Relaxed structures: Si2S3O

Biaxial strain was applied to Si2S3O in the (010) plane. Positive strain is tensile. Indices refer to the conventional cell of the ordered crystal (C2). The atoms and the rest of the lattice relaxed, so that the only stress is the imposed one.

Si2S3O (C2), relaxed in HSE12s:
{"group": "C2", "cell": {"a": 9.621, "b": 5.689, "c": 5.245, "beta": 120.21}, "sites": [["O", "2b", 0, 0.017, 0.5], ["S", "2a", 0, 0.324, 0], ["S", "4c", 0.2249, 0.842, 0.2663], ["Si", "4c", 0.1181, 0.1125, 0.3846]]}

Si2S3O (C2), +1% biaxial strain in the (010) plane, relaxed in HSE06:
{"group": "C2", "cell": {"a": 9.744, "b": 5.68, "c": 5.317, "beta": 120.22}, "sites": [["O", "2b", 0, 0.0177, 0.5], ["S", "2a", 0, 0.3225, 0], ["S", "4c", 0.2259, 0.8424, 0.2703], ["Si", "4c", 0.1172, 0.1125, 0.3841]]}

Si2S3O (C2), +1% biaxial strain in the (010) plane, relaxed in PBEsol:
{"group": "C2", "cell": {"a": 9.715, "b": 5.591, "c": 5.244, "beta": 120.35}, "sites": [["O", "2a", 0, 0.756, 0], ["S", "2b", 0, 0.083, 0.5], ["S", "4c", 0.2266, 0.5936, 0.7588], ["Si", "4c", 0.1176, 0.8619, 0.8842]]}

Si2S3O (C2), +1% biaxial strain in the (010) plane, relaxed in r2SCAN:
{"group": "C2", "cell": {"a": 9.75, "b": 5.643, "c": 5.278, "beta": 120.09}, "sites": [["O", "2b", 0, 0.0129, 0.5], ["S", "2a", 0, 0.3255, 0], ["S", "4c", 0.2273, 0.8438, 0.2669], ["Si", "4c", 0.1173, 0.112, 0.3843]]}

Si2S3O (C2), +1% biaxial strain in the (010) plane, relaxed in HSE12s:
{"group": "C2", "cell": {"a": 9.717, "b": 5.666, "c": 5.298, "beta": 120.21}, "sites": [["O", "2b", 0, 0.0196, 0.5], ["S", "2a", 0, 0.3223, 0], ["S", "4c", 0.2252, 0.8416, 0.2701], ["Si", "4c", 0.1172, 0.1124, 0.3842]]}

Si2S3O (C2), +2% biaxial strain in the (010) plane, relaxed in HSE06:
{"group": "C2", "cell": {"a": 9.841, "b": 5.657, "c": 5.369, "beta": 120.22}, "sites": [["O", "2a", 0, 0.7705, 0], ["S", "2b", 0, 0.0707, 0.5], ["S", "4c", 0.2261, 0.592, 0.774], ["Si", "4c", 0.1163, 0.8625, 0.8837]]}

Si2S3O (C2), +2% biaxial strain in the (010) plane, relaxed in PBEsol:
{"group": "C2", "cell": {"a": 9.811, "b": 5.568, "c": 5.296, "beta": 120.35}, "sites": [["O", "2a", 0, 0.7586, 0], ["S", "2b", 0, 0.0813, 0.5], ["S", "4c", 0.2269, 0.5933, 0.7626], ["Si", "4c", 0.1167, 0.8618, 0.8839]]}

Si2S3O (C2), +2% biaxial strain in the (010) plane, relaxed in r2SCAN:
{"group": "C2", "cell": {"a": 9.846, "b": 5.618, "c": 5.331, "beta": 120.09}, "sites": [["O", "2a", 0, 0.7652, 0], ["S", "2b", 0, 0.0737, 0.5], ["S", "4c", 0.2278, 0.5937, 0.7706], ["Si", "4c", 0.1164, 0.8619, 0.884]]}

Si2S3O (C2), +2% biaxial strain in the (010) plane, relaxed in HSE12s:
{"group": "C2", "cell": {"a": 9.813, "b": 5.643, "c": 5.35, "beta": 120.21}, "sites": [["O", "2a", 0, 0.7723, 0], ["S", "2b", 0, 0.0705, 0.5], ["S", "4c", 0.2254, 0.5912, 0.7738], ["Si", "4c", 0.1162, 0.8624, 0.8839]]}

Si2S3O (C2), +3% biaxial strain in the (010) plane, relaxed in HSE06:
{"group": "C2", "cell": {"a": 9.937, "b": 5.634, "c": 5.422, "beta": 120.22}, "sites": [["O", "2a", 0, 0.7733, 0], ["S", "2b", 0, 0.0687, 0.5], ["S", "4c", 0.2263, 0.5916, 0.7777], ["Si", "4c", 0.1154, 0.8624, 0.8834]]}

Si2S3O (C2), +3% biaxial strain in the (010) plane, relaxed in PBEsol:
{"group": "C2", "cell": {"a": 9.907, "b": 5.546, "c": 5.348, "beta": 120.35}, "sites": [["O", "2a", 0, 0.7614, 0], ["S", "2b", 0, 0.0794, 0.5], ["S", "4c", 0.2272, 0.593, 0.7664], ["Si", "4c", 0.1158, 0.8617, 0.8835]]}

Si2S3O (C2), +3% biaxial strain in the (010) plane, relaxed in r2SCAN:
{"group": "C2", "cell": {"a": 9.943, "b": 5.593, "c": 5.383, "beta": 120.09}, "sites": [["O", "2a", 0, 0.7676, 0], ["S", "2b", 0, 0.0719, 0.5], ["S", "4c", 0.2283, 0.5935, 0.7743], ["Si", "4c", 0.1155, 0.8617, 0.8837]]}

Si2S3O (C2), +3% biaxial strain in the (010) plane, relaxed in HSE12s:
{"group": "C2", "cell": {"a": 9.909, "b": 5.62, "c": 5.403, "beta": 120.21}, "sites": [["O", "2a", 0, 0.7751, 0], ["S", "2b", 0, 0.0686, 0.5], ["S", "4c", 0.2257, 0.5908, 0.7775], ["Si", "4c", 0.1153, 0.8623, 0.8835]]}

Si2S3O (C2), +3% biaxial strain in the (010) plane, other dimensions held, relaxed in HSE06:
{"group": "C2", "cell": {"a": 9.937, "b": 5.703, "c": 5.422, "beta": 120.22}, "sites": [["O", "2a", 0, 0.7769, 0], ["S", "2b", 0, 0.0661, 0.5], ["S", "4c", 0.2249, 0.5907, 0.7791], ["Si", "4c", 0.116, 0.8628, 0.8838]]}

Si2S3O (C2), +3% biaxial strain in the (010) plane, other dimensions held, relaxed in PBEsol:
{"group": "C2", "cell": {"a": 9.907, "b": 5.614, "c": 5.348, "beta": 120.35}, "sites": [["O", "2a", 0, 0.7652, 0], ["S", "2b", 0, 0.0767, 0.5], ["S", "4c", 0.2257, 0.5919, 0.7676], ["Si", "4c", 0.1164, 0.8621, 0.8839]]}

Si2S3O (C2), +3% biaxial strain in the (010) plane, other dimensions held, relaxed in r2SCAN:
{"group": "C2", "cell": {"a": 9.943, "b": 5.669, "c": 5.383, "beta": 120.09}, "sites": [["O", "2a", 0, 0.7717, 0], ["S", "2b", 0, 0.0691, 0.5], ["S", "4c", 0.2266, 0.5924, 0.7757], ["Si", "4c", 0.1161, 0.8622, 0.8841]]}

Si2S3O (C2), +3% biaxial strain in the (010) plane, other dimensions held, relaxed in HSE12s:
{"group": "C2", "cell": {"a": 9.909, "b": 5.689, "c": 5.403, "beta": 120.21}, "sites": [["O", "2a", 0, 0.7788, 0], ["S", "2b", 0, 0.0659, 0.5], ["S", "4c", 0.2242, 0.5899, 0.7789], ["Si", "4c", 0.1159, 0.8627, 0.884]]}
